Ge3Si2C7 (Cm)

The starting structure is that of C (Fd-3m), with 1/6 of the C replaced by Si and 1/4 of the C replaced by Ge in one ordered arrangement.

We optimised the atoms and lattice with plane-wave PBE in VASP, keeping the symmetry. For comparison we relaxed it with the machine-learned potential PET-MAD-S 1.6.

Computing times, on virtual CPUs of a shared server
Method | k-points | One run
PBE (VASP) | 11×6×11 | 2.5 min on 8 CPUs
r2SCAN (VASP) | 11×6×11 | 3.7 min on 16 CPUs
PET-MAD-S 1.6 | n/a | under 1 s on 1 CPU
One run is the wall time to compute the 12-atom cell from scratch, at fixed geometry with those k-points, plus any analysis of its bands, orbitals and charges, which differs between methods.

The density of states is a broadened average over interpolated bands, and can be 20% or more from the value at the Fermi level itself. The formation energy's elemental references include diamond-cubic C.

Property | PBE | PET-MAD-S 1.6
Formation energy (eV/atom) | 0.709 | 0.772
Volume per atom (Å³) | 11.12 | 10.91
Density of states within 0.4 eV of E_F (states/eV per atom) | 0.17 | n/a

It has no band gap in PBE, and the states at the Fermi level are mainly C p and Ge p.

At 0 K, PET-MAD-S 1.6 finds it unstable, with imaginary vibration at the zone centre (down to 45i cm⁻¹). In PBE it is unstable against its elements.

data_Ge3Si2C7
_symmetry_space_group_name_H-M 'Cm'
_symmetry_Int_Tables_number 8
_cell_length_a 18.453
_cell_length_b 2.865
_cell_length_c 5.08
_cell_angle_alpha 90
_cell_angle_beta 96.39
_cell_angle_gamma 90
loop_
_atom_site_label
_atom_site_fract_x
_atom_site_fract_y
_atom_site_fract_z
C1 0.5765 0 0.3506
C2 0.5399 0 0.6029
C3 0.0644 0 0.7617
C4 0.6575 0 0.3752
C5 0.1871 0 0.5448
C6 0.1489 0 0.812
C7 0.2673 0 0.5928
Si1 0.6891 0 0.0233
Si2 0.4393 0 0.4158
Ge1 0.0235 0 0.1202
Ge2 0.8372 0 0.5894
Ge3 0.8194 0 0.0613